Trigonal In6N2PAs3 from first principles

In6N2PAs3 was derived from Ga6N2PAs3 (P3m1; itself made from GaAs by substitution) by replacing Ga by In.

Method
We optimised the atoms and lattice with plane-wave r2SCAN in our DFT code, keeping the symmetry. For comparison we relaxed it with PBEsol (our DFT code) and the machine-learned potential MACE-MPA-0.

Computing times, on virtual CPUs of a shared AMD EPYC server
Method | k-points | One run
r2SCAN (our DFT code) | 10×10×2 | 1.8 min on 1 CPU
r2SCAN (VASP) | 10×10×2 | not given
PBEsol (our DFT code) | 10×10×2 | 93 s on 1 CPU
r2SCAN+SOC (our DFT code) | 10×10×2 | 5.1 min on 2 CPUs
HSE06 (VASP) | 10×10×2 | not given
MACE-MPA-0 | n/a | under 1 s on 1 CPU
One run is the wall time to compute the 12-atom cell from scratch, at fixed geometry with those k-points, plus any analysis of its bands, orbitals and charges, which differs between methods. HSE06 (VASP) takes its exact exchange from every second k-point along each axis.

The formation energy's elemental references include orthorhombic P. The hardness isn't simulated, but is estimated as 0.151 times the shear modulus, by Teter's empirical rule. In tests on known covalent crystals, that was typically within 20% of the measured hardness, and at times 50% off. It leaves out the hardening of real samples by alloying, dopants and other defects.

Structure
The crystal is trigonal (P3m1). Its primitive cell in extended XYZ format, in Å:
12
Lattice="4.0291 0 0 -2.0145 3.4893 0 0 0 19.9611" pbc="T T T"
N 0 0 2.193
N 2.015 1.163 19.476
P 2.015 1.163 8.969
In 0 0 0.043
In 0 2.326 2.718
In 2.015 1.163 6.425
In 0 0 9.909
In 0 2.326 13.613
In 2.015 1.163 17.318
As 0 2.326 5.362
As 0 0 12.534
As 0 2.326 16.216

Properties
Property | Method and value
Formation energy (eV/atom) | r2SCAN gives −0.090, PBEsol gives 0.053, MACE-MPA-0 gives 0.018
Volume per atom (Å³) | r2SCAN gives 23.39, PBEsol gives 23.11, MACE-MPA-0 gives 24.34
Bulk modulus (GPa) | PBEsol gives 69, MACE-MPA-0 gives 63
Vickers hardness estimate (GPa) | PBEsol gives 4.0, MACE-MPA-0 gives 3.4

It has no band gap in r2SCAN. It has none in HSE06 either.

Stability
At 0 K, MACE-MPA-0 finds no imaginary vibration in a supercell of 48 atoms.